Relaxed structures: YScN2

One point defect at a time was put into YScN2: N vacancy (next to 2 Sc and 4 Y); Sc vacancy (site 2 of 2); Y vacancy (site 1 of 2). The perfect cell has 24 atoms. Its lattice was held, and the atoms relaxed.

A neutral N vacancy (next to 2 Sc and 4 Y) in YScN2 (Pmmm), 24-atom cell, relaxed in r2SCAN (VASP):
23
Lattice="-3.3172 4.7327 0 -3.3172 -4.7327 0 3.3172 0 10.0028" pbc="T T T"
N -3.317 -2.366 0.014
N -3.317 2.366 0.014
Y -1.659 -2.306 1.754
N -1.659 0 1.801
Y -1.659 2.306 1.754
N -3.317 -2.366 3.448
N -3.317 2.366 3.448
Sc -3.248 0 3.513
Sc -0.07 0 3.513
Sc -1.659 -2.407 5.005
N -4.976 0 4.985
N -1.659 0 4.996
Sc -1.659 2.407 5.005
N 0 -2.366 6.545
N 0 2.366 6.545
Sc -3.312 0 6.587
Sc -0.005 0 6.587
Y -1.659 -2.354 8.229
N -1.659 0 8.206
N 1.659 0 8.226
Y -1.659 2.354 8.229
Y 0.029 0 9.918
Y 3.288 0 9.918

A neutral N vacancy (next to 2 Sc and 4 Y) in YScN2 (Pmmm), 24-atom cell, relaxed in PBEsol (VASP):
23
Lattice="-3.2912 4.6936 0 -3.2912 -4.6936 0 3.2912 0 9.9171" pbc="T T T"
N -3.291 -2.347 0.016
N -3.291 2.347 0.016
Y -1.646 -2.287 1.738
Y -1.646 2.287 1.738
N -1.646 0 1.788
N -3.291 -2.347 3.418
N -3.291 2.347 3.418
Sc -3.22 0 3.486
Sc -0.071 0 3.486
N -4.937 0 4.943
Sc -1.646 -2.388 4.963
N -1.646 0 4.952
Sc -1.646 2.388 4.963
N 0 -2.347 6.487
Sc -3.287 0 6.531
Sc -0.005 0 6.531
N 0 2.347 6.487
N -1.646 0 8.133
Y -1.646 -2.335 8.157
N 1.646 0 8.159
Y -1.646 2.335 8.157
Y -3.319 0 9.829
Y 0.028 0 9.829

A neutral Sc vacancy (site 2 of 2) in YScN2 (Pmmm), 24-atom cell, spin-polarized, relaxed in r2SCAN (VASP):
{"group": "Fmmm", "cell": {"a": 6.634, "b": 9.465, "c": 20.006}, "sites": [["N", "8d", 0.25, 0, 0.25], ["N", "8h", 0, 0.2319, 0.5], ["N", "16m", 0, 0.2483, 0.1606], ["N", "16n", 0.2336, 0, 0.4185], ["Sc", "4b", 0, 0, 0.5], ["Sc", "16j", 0.25, 0.25, 0.0768], ["Y", "8f", 0.25, 0.25, 0.25], ["Y", "8i", 0, 0, 0.156], ["Y", "8i", 0, 0, 0.3355]]}

A neutral Sc vacancy (site 2 of 2) in YScN2 (Pmmm), 24-atom cell, spin-polarized, relaxed in PBEsol (VASP) (doubtful):
{"group": "Fmmm", "cell": {"a": 6.582, "b": 9.387, "c": 19.834}, "sites": [["N", "8d", 0.25, 0, 0.25], ["N", "8h", 0, 0.2313, 0.5], ["N", "16m", 0, 0.2482, 0.1608], ["N", "16n", 0.2333, 0, 0.4182], ["Sc", "4b", 0, 0, 0.5], ["Sc", "16j", 0.25, 0.25, 0.0767], ["Y", "8f", 0.25, 0.25, 0.25], ["Y", "8i", 0, 0, 0.155], ["Y", "8i", 0, 0, 0.3359]]}

A neutral Y vacancy (site 1 of 2) in YScN2 (Pmmm), 24-atom cell, spin-polarized, relaxed in r2SCAN (VASP):
23
Lattice="-3.3172 4.7327 0 -3.3172 -4.7327 0 3.3172 0 10.0028" pbc="T T T"
N -3.221 -2.366 0.134
N -3.414 2.366 0.134
Y -1.659 2.366 1.689
Y -1.659 -2.366 1.799
N -4.976 -0.016 1.803
N -1.659 0.016 1.803
Sc -3.317 0 3.421
Sc 0 0 3.421
N -3.326 -2.366 3.466
N -3.308 2.366 3.466
N -1.659 -4.707 5.002
N -1.659 -0.025 5.002
Sc -1.659 2.366 4.98
Sc -1.659 -2.366 5.126
N 0.076 -2.366 6.446
N -0.076 2.366 6.446
Sc -3.317 0 6.594
Sc 0 0 6.594
N 1.659 -0.135 8.186
N -1.659 0.135 8.186
Y -1.659 2.366 8.231
Y -3.317 0 9.931
Y 0 0 9.931

A neutral Y vacancy (site 1 of 2) in YScN2 (Pmmm), 24-atom cell, spin-polarized, relaxed in PBEsol (VASP) (doubtful):
23
Lattice="-3.2912 4.6936 0 -3.2912 -4.6936 0 3.2912 0 9.9171" pbc="T T T"
N -3.191 -2.347 0.137
N -3.391 2.347 0.137
Y -1.646 2.347 1.666
Y -1.646 -2.347 1.78
N -4.937 -0.017 1.791
N -1.646 0.017 1.791
N -3.301 -2.347 3.44
Sc -3.291 0 3.393
Sc 0 0 3.393
N -3.281 2.347 3.44
Sc -1.646 2.347 4.94
N -1.646 -4.666 4.956
N -1.646 -0.028 4.956
Sc -1.646 -2.347 5.08
N 0.08 -2.347 6.387
N -0.08 2.347 6.387
Sc -3.291 0 6.547
Sc 0 0 6.547
N 1.646 -0.128 8.111
N -1.646 0.128 8.111
Y -1.646 2.347 8.168
Y -3.291 0 9.838
Y 0 0 9.838
